Orthorhombic LuHfMnNi2 from first principles

This crystal was built from Sc2MnNi2 (Immm) by replacing Sc by Hf, then making a 1 + 1 superlattice of Hf and Lu (100) planes (on the ordered crystal's own axes).

We optimised the atoms and lattice with plane-wave r2SCAN in VASP, keeping the symmetry. For comparison we relaxed it with PBEsol (VASP) and the machine-learned potential PET-OMat-S.

Computing times, on virtual CPUs of a shared Intel Xeon server
Method | k-points | One run
r2SCAN (VASP) | 8×7×4 | not given
PBEsol (VASP) | 8×7×4 | not given
PET-OMat-S | n/a | under 1 s on 1 CPU
PBEsol+DMFT (w2dynamics) | 8×6×4 | 17 min on 16 CPUs
One run is the wall time to compute the 10-atom cell from scratch, at fixed geometry with those k-points, plus any analysis of its bands, orbitals and charges, which differs between methods. DMFT's k-points and times are for primitive cells, which can have fewer atoms, and one run covers its bands and all the iterations of its loop.

r2SCAN tends to overstate a metal's moments. The formation energy's elemental references include antiferromagnetic fcc Mn. The density of states is a broadened average over interpolated bands, and can be 20% or more from the value at the Fermi level itself. The spins were started parallel, and another order may lie lower.

{"space_group": "Pmmm (No. 47)", "abc_angstrom": [4.094, 5.276, 7.683], "angles": [90, 90, 90], "sites": [["Lu", "2q", 0, 0, 0.2944], ["Hf", "2t", 0.5, 0.5, 0.201], ["Mn", "1g", 0, 0.5, 0.5], ["Mn", "1b", 0.5, 0, 0], ["Ni", "2m", 0, 0.2793, 0], ["Ni", "2p", 0.5, 0.2368, 0.5]]}

Formation energy (eV/atom): r2SCAN gives −0.351, PBEsol gives −0.273, PET-OMat-S gives −0.327
Spin moment per atom (μB): r2SCAN gives 0.73, PBEsol gives 0.56
Volume per atom (Å³): r2SCAN gives 16.59, PBEsol gives 15.77, PET-OMat-S gives 16.36
Bulk modulus (GPa): PET-OMat-S gives 107
Density of states within 0.4 eV of E_F (states/eV per atom): r2SCAN gives 0.74, PBEsol gives 1.01

It has no band gap in r2SCAN. Dynamical mean-field theory (PBEsol+DMFT in w2dynamics; U = 6 eV and J = 0.76 eV on Mn d; U = 8.5 eV and J = 0.93 eV on Ni d; no 4f states) describes the paramagnet at 600 K. Such results depend on U and J. The paramagnet is a bad metal, in which d electrons of Mn scatter too strongly to form quasiparticles, so it has no mass enhancement. It has unscreened d moments of up to 3.2 μB.

At 0 K, PET-OMat-S finds no imaginary vibration in a supercell of 40 atoms.